Crystal record: HfGaAl2 (I4/mmm)

HfGaAl2 was derived from ZrGaAl2 (I4/mmm) by replacing Zr by Hf.

We optimised the atoms and lattice with plane-wave r2SCAN in our DFT code, keeping the symmetry. For comparison we relaxed it with the hybrid HSE06 (our DFT code).

Computing times, on virtual CPUs of a shared AMD EPYC server
Method | k-points | One run
r2SCAN (our DFT code) | 9×9×9 | 24 s on 1 CPU
r2SCAN-L (VASP) | 9×9×9 | not given
SCAN (VASP) | 9×9×9 | not given
HSE06 (our DFT code) | 7×7×7 | 33 s on 2 CPUs
One run is the wall time to compute the 4-atom cell from scratch, at fixed geometry with those k-points, plus any analysis of its bands, orbitals and charges, which differs between methods.

The plasma energy is the unscreened one, from the bands' slopes on the Fermi surface, which was sampled on a fine grid of its own, and not on the k-mesh. It is not the plasmon's energy, which is shifted by transitions between bands. Among metals that have been measured, Drude fits to optical data mostly come within 10% of such values for simple and noble metals. They are up to about 40% lower for transition metals and their compounds, and lower still for strongly correlated ones. The mean over directions is a root mean square. Spin-orbit coupling can matter with Hf: in tests on metals with 5d elements, it lowered the plasma energy by 5% typically and 17% at most. The resistivity is only the part that phonons cause in a perfect, ordered crystal, by the Boltzmann equation with harmonic phonons and no thermal expansion. In tests, half of 74 compounds measured 1.1 to 2 times r2SCAN's value, or 1.2 to 2.1 times PBEsol's, in part from their defects. A quarter measured more, carbides often several times as much, and a few about a third less than was computed. Spin-orbit coupling is left out, and can matter with Hf: in tests with Ta, W, Re, Ir and Pt, leaving it out put the resistivity 4 to 36% low. The mean over directions is the inverse of the mean conductivity, and is near a polycrystal's value. HSE06 tends to make a metal's bands too wide and its moments too large, so a GGA is often nearer to measurement.

data_HfGaAl2
_symmetry_space_group_name_H-M 'I4/mmm'
_symmetry_Int_Tables_number 139
_cell_length_a 3.885
_cell_length_b 3.885
_cell_length_c 9.012
_cell_angle_alpha 90
_cell_angle_beta 90
_cell_angle_gamma 90
loop_
_atom_site_label
_atom_site_fract_x
_atom_site_fract_y
_atom_site_fract_z
Al1 0 0.5 0.25
Ga1 0 0 0.5
Hf1 0 0 0

Method | Formation energy (eV/atom) | Volume per atom (Å³) | Resistivity from phonons at 300 K (mean over directions), in μΩ cm | Drude plasma energy (mean over directions), in eV
r2SCAN | −0.454 | 17.01 | 9.9 | 5.22
HSE06 | −0.467 | 17.18 | n/a | n/a

It has no band gap in r2SCAN. It has none in HSE06 either.

At 0 K, r2SCAN finds no imaginary vibration in a supercell of 256 atoms.